Relaxed structures: NaLiBe2As2

In NaLiBe2As2, every As atom was replaced by P, Sb or Bi. Each began in the structure of NaLiBe2As2, and the atoms and the lattice relaxed within its symmetry.

NaLiBe2As2 (P-3m1), relaxed in PBEsol (GPAW):
{"group": "P-3m1", "cell": {"a": 3.794, "c": 8.089}, "sites": [["As", "2d", "1/3", "2/3", 0.726], ["Be", "2d", "1/3", "2/3", 0.2856], ["Li", "1b", 0, 0, 0.5], ["Na", "1a", 0, 0, 0]]}

NaLiBe2As2 (P-3m1), relaxed in optB86b-vdW (VASP):
{"group": "P-3m1", "cell": {"a": 3.807, "c": 8.128}, "sites": [["As", "2d", "1/3", "2/3", 0.7282], ["Be", "2d", "1/3", "2/3", 0.2823], ["Li", "1b", 0, 0, 0.5], ["Na", "1a", 0, 0, 0]]}

NaLiBe2P2 (P-3m1), relaxed in PBEsol (GPAW):
{"group": "P-3m1", "cell": {"a": 3.652, "c": 7.934}, "sites": [["Be", "2d", "1/3", "2/3", 0.2837], ["Li", "1b", 0, 0, 0.5], ["Na", "1a", 0, 0, 0], ["P", "2d", "1/3", "2/3", 0.7251]]}

NaLiBe2P2 (P-3m1), relaxed in optB86b-vdW (VASP):
{"group": "P-3m1", "cell": {"a": 3.658, "c": 7.963}, "sites": [["Be", "2d", "1/3", "2/3", 0.2811], ["Li", "1b", 0, 0, 0.5], ["Na", "1a", 0, 0, 0], ["P", "2d", "1/3", "2/3", 0.7268]]}

NaLiBe2Sb2 (P-3m1), relaxed in PBEsol (GPAW) (doubtful):
{"group": "P-3m1", "cell": {"a": 4.134, "c": 7.877}, "sites": [["Be", "2d", "1/3", "2/3", 0.3646], ["Li", "1b", 0, 0, 0.5], ["Na", "1a", 0, 0, 0], ["Sb", "2d", "1/3", "2/3", 0.7202]]}

NaLiBe2Sb2 (P-3m1), relaxed in optB86b-vdW (VASP):
{"group": "P-3m1", "cell": {"a": 4.159, "c": 7.953}, "sites": [["Be", "2d", "1/3", "2/3", 0.3569], ["Li", "1b", 0, 0, 0.5], ["Na", "1a", 0, 0, 0], ["Sb", "2d", "1/3", "2/3", 0.7225]]}

NaLiBe2Bi2 (P-3m1), relaxed in optB86b-vdW (VASP):
{"group": "P-3m1", "cell": {"a": 4.28, "c": 8.01}, "sites": [["Be", "2d", "1/3", "2/3", 0.377], ["Bi", "2d", "1/3", "2/3", 0.7299], ["Li", "1b", 0, 0, 0.5], ["Na", "1a", 0, 0, 0]]}

NaLiBe2Sb2 (P-3m1), held on the lattice of NaLiBe2As2, relaxed in PBEsol (GPAW):
{"group": "P-3m1", "cell": {"a": 3.794, "c": 8.096}, "sites": [["Be", "2d", "1/3", "2/3", 0.3897], ["Li", "1b", 0, 0, 0.5], ["Na", "1a", 0, 0, 0], ["Sb", "2d", "1/3", "2/3", 0.7214]]}

NaLiBe2Sb2 (P-3m1), held on the lattice of NaLiBe2As2, relaxed in optB86b-vdW (VASP):
{"group": "P-3m1", "cell": {"a": 3.806, "c": 8.132}, "sites": [["Be", "2d", "1/3", "2/3", 0.388], ["Li", "1b", 0, 0, 0.5], ["Na", "1a", 0, 0, 0], ["Sb", "2d", "1/3", "2/3", 0.723]]}
